Relaxed structures: GaAl2N3

The amount of Sc in GaAl2N3 was varied, by putting it in place of one Al atom (site 4 of 4) in cells of 36 and 12 atoms. In each cell the atoms and the lattice relaxed.

GaAl2N3 (P3m1), relaxed in LDA (Quantum ESPRESSO):
{"group": "P3m1", "cell": {"a": 3.112, "c": 15.076}, "sites": [["Al", "1b", "1/3", "2/3", 0.6612], ["Al", "1c", "2/3", "1/3", 0.161], ["Al", "1c", "2/3", "1/3", 0.4972], ["Al", "1c", "2/3", "1/3", 0.825], ["Ga", "1b", "1/3", "2/3", 0.3299], ["Ga", "1b", "1/3", "2/3", 0.9938], ["N", "1b", "1/3", "2/3", 0.1229], ["N", "1b", "1/3", "2/3", 0.459], ["N", "1b", "1/3", "2/3", 0.7863], ["N", "1c", "2/3", "1/3", 0.2863], ["N", "1c", "2/3", "1/3", 0.6223], ["N", "1c", "2/3", "1/3", 0.9501]]}

Sc substituting for Al (site 4 of 4) in GaAl2N3 (P3m1), 8.33% Sc, relaxed in LDA (Quantum ESPRESSO):
{"group": "P31m", "cell": {"a": 5.433, "c": 15.09}, "sites": [["Al", "1a", 0, 0, 0.1755], ["Al", "1a", 0, 0, 0.8377], ["Al", "2b", "1/3", "2/3", 0.1736], ["Al", "2b", "1/3", "2/3", 0.5022], ["Al", "2b", "1/3", "2/3", 0.841], ["Al", "3c", 0, 0.335, 0.3369], ["Ga", "3c", 0, 0.3318, 0.0064], ["Ga", "3c", 0, 0.3405, 0.672], ["N", "1a", 0, 0, 0.0501], ["N", "1a", 0, 0, 0.3718], ["N", "1a", 0, 0, 0.7105], ["N", "2b", "1/3", "2/3", 0.0484], ["N", "2b", "1/3", "2/3", 0.3764], ["N", "2b", "1/3", "2/3", 0.7165], ["N", "3c", 0, 0.3316, 0.8771], ["N", "3c", 0, 0.3352, 0.2119], ["N", "3c", 0, 0.3616, 0.5439], ["Sc", "1a", 0, 0, 0.5086]]}

Sc substituting for Al (site 4 of 4) in GaAl2N3 (P3m1), 25% Sc, relaxed in LDA (Quantum ESPRESSO):
12
Lattice="3.1648 0 0 -1.5824 2.7408 0 0 0 15.3677" pbc="T T T"
N 0 1.827 1.857
Al 1.582 0.914 2.405
N 1.582 0.914 4.298
Ga 0 1.827 4.923
N 0 1.827 6.851
Sc 1.582 0.914 7.628
N 1.582 0.914 9.744
Al 0 1.827 10.313
N 0 1.827 12.2
Al 1.582 0.914 12.752
N 1.582 0.914 14.644
Ga 0 1.827 15.272
